Computed properties of YCu5As (P4/mmm)

YCu5As was derived from YPt5As (P4/mmm) by replacing Pt by Cu.

How was it computed?
Structure relaxed by r2SCAN in our DFT code. Also run on that structure: the hybrid HSE06 (our DFT code). Relaxed separately: PBEsol (our DFT code) and the machine-learned potential MACE-MPA-0.

Computing times, on virtual CPUs of a shared AMD EPYC server
Method | k-points | One run
r2SCAN (our DFT code) | 9×9×5 | 44 s on 1 CPU
r2SCAN (VASP) | 9×9×5 | not given
PBEsol (our DFT code) | 9×9×5 | 22 s on 1 CPU
HSE06 (our DFT code) | 7×7×4 | 33 s on 4 CPUs
HISS (our DFT code) | 7×7×4 | 30 s on 4 CPUs
MACE-MPA-0 | n/a | under 1 s on 1 CPU
One run is the wall time to compute the 7-atom cell from scratch, at fixed geometry with those k-points, plus any analysis of its bands, orbitals and charges, which differs between methods.

A machine-learned potential finds that this structure, once disturbed, distorts and gains at least 262 meV per atom. HSE06 tends to make a metal's bands too wide and its moments too large, so a GGA is often nearer to measurement. The density of states is a broadened average over interpolated bands, and can be 20% or more from the value at the Fermi level itself.

Where are the atoms?
data_YCu5As
_symmetry_space_group_name_H-M 'P4/mmm'
_symmetry_Int_Tables_number 123
_cell_length_a 4.071
_cell_length_b 4.071
_cell_length_c 6.751
_cell_angle_alpha 90
_cell_angle_beta 90
_cell_angle_gamma 90
loop_
_atom_site_label
_atom_site_fract_x
_atom_site_fract_y
_atom_site_fract_z
As1 0.5 0.5 0.5
Y1 0 0 0
Cu1 0.5 0.5 0
Cu2 0 0.5 0.2944

What does the calculation predict?
Formation energy (eV/atom): r2SCAN gives 0.108, PBEsol gives 0.110, MACE-MPA-0 gives 0.077
Volume per atom (Å³): r2SCAN gives 15.98, PBEsol gives 15.59, MACE-MPA-0 gives 16.26
Density of states at E_F (states/eV per atom): r2SCAN gives 0.41, HSE06 gives 0.31, PBEsol gives 0.43
Highest phonon at Γ (cm⁻¹): PBEsol gives 216, MACE-MPA-0 gives 195

It has no band gap in r2SCAN. It has none in HSE06 or HISS either.

What is known of its stability?
At 0 K, PBEsol finds it unstable, with imaginary vibration at the zone centre (down to 64i cm⁻¹). In r2SCAN it is unstable against its elements.